Relaxed structures: Sn5SiC4

Hydrostatic pressure was applied to Sn5SiC4. The atoms and the lattice relaxed at each pressure.

Sn5SiC4 (R3m), at 2 GPa, relaxed in r2SCAN+rVV10 (VASP):
{"group": "R3m", "cell": {"a": 3.097, "c": 60.236}, "sites": [["C", "3a", 0, 0, 0.1813], ["C", "3a", 0, 0, 0.5227], ["C", "3a", 0, 0, 0.7811], ["C", "3a", 0, 0, 0.8061], ["Si", "3a", 0, 0, 0.1503], ["Sn", "3a", 0, 0, 0.3797], ["Sn", "3a", 0, 0, 0.4285], ["Sn", "3a", 0, 0, 0.5606], ["Sn", "3a", 0, 0, 0.9448], ["Sn", "3a", 0, 0, 0.9949]]}

Sn5SiC4 (R3m), at 2 GPa, relaxed in rev-vdW-DF2 (VASP):
{"group": "R3m", "cell": {"a": 3.104, "c": 60.678}, "sites": [["C", "3a", 0, 0, 0.1938], ["C", "3a", 0, 0, 0.2184], ["C", "3a", 0, 0, 0.4774], ["C", "3a", 0, 0, 0.8185], ["Si", "3a", 0, 0, 0.8494], ["Sn", "3a", 0, 0, 0.0051], ["Sn", "3a", 0, 0, 0.0553], ["Sn", "3a", 0, 0, 0.4394], ["Sn", "3a", 0, 0, 0.5717], ["Sn", "3a", 0, 0, 0.621]]}

Sn5SiC4 (R3m), at 4 GPa, relaxed in r2SCAN+rVV10 (VASP):
{"group": "R3m", "cell": {"a": 3.08, "c": 59.643}, "sites": [["C", "3a", 0, 0, 0.1816], ["C", "3a", 0, 0, 0.523], ["C", "3a", 0, 0, 0.781], ["C", "3a", 0, 0, 0.8061], ["Si", "3a", 0, 0, 0.1504], ["Sn", "3a", 0, 0, 0.3791], ["Sn", "3a", 0, 0, 0.428], ["Sn", "3a", 0, 0, 0.5611], ["Sn", "3a", 0, 0, 0.9448], ["Sn", "3a", 0, 0, 0.9949]]}

Sn5SiC4 (R3m), at 4 GPa, relaxed in rev-vdW-DF2 (VASP):
{"group": "R3m", "cell": {"a": 3.086, "c": 60.109}, "sites": [["C", "3a", 0, 0, 0.1938], ["C", "3a", 0, 0, 0.2186], ["C", "3a", 0, 0, 0.4771], ["C", "3a", 0, 0, 0.8182], ["Si", "3a", 0, 0, 0.8494], ["Sn", "3a", 0, 0, 0.0051], ["Sn", "3a", 0, 0, 0.0553], ["Sn", "3a", 0, 0, 0.4389], ["Sn", "3a", 0, 0, 0.5721], ["Sn", "3a", 0, 0, 0.6215]]}

Sn5SiC4 (R3m), at 8 GPa, relaxed in r2SCAN+rVV10 (VASP):
{"group": "R3m", "cell": {"a": 3.055, "c": 58.273}, "sites": [["C", "3a", 0, 0, 0.1939], ["C", "3a", 0, 0, 0.2195], ["C", "3a", 0, 0, 0.4763], ["C", "3a", 0, 0, 0.8176], ["Si", "3a", 0, 0, 0.8494], ["Sn", "3a", 0, 0, 0.0052], ["Sn", "3a", 0, 0, 0.0553], ["Sn", "3a", 0, 0, 0.4375], ["Sn", "3a", 0, 0, 0.5729], ["Sn", "3a", 0, 0, 0.6224]]}

Sn5SiC4 (R3m), at 8 GPa, relaxed in rev-vdW-DF2 (VASP):
{"group": "R3m", "cell": {"a": 3.057, "c": 58.796}, "sites": [["C", "3a", 0, 0, 0.1938], ["C", "3a", 0, 0, 0.2191], ["C", "3a", 0, 0, 0.4765], ["C", "3a", 0, 0, 0.8175], ["Si", "3a", 0, 0, 0.8492], ["Sn", "3a", 0, 0, 0.0052], ["Sn", "3a", 0, 0, 0.0553], ["Sn", "3a", 0, 0, 0.4376], ["Sn", "3a", 0, 0, 0.573], ["Sn", "3a", 0, 0, 0.6227]]}
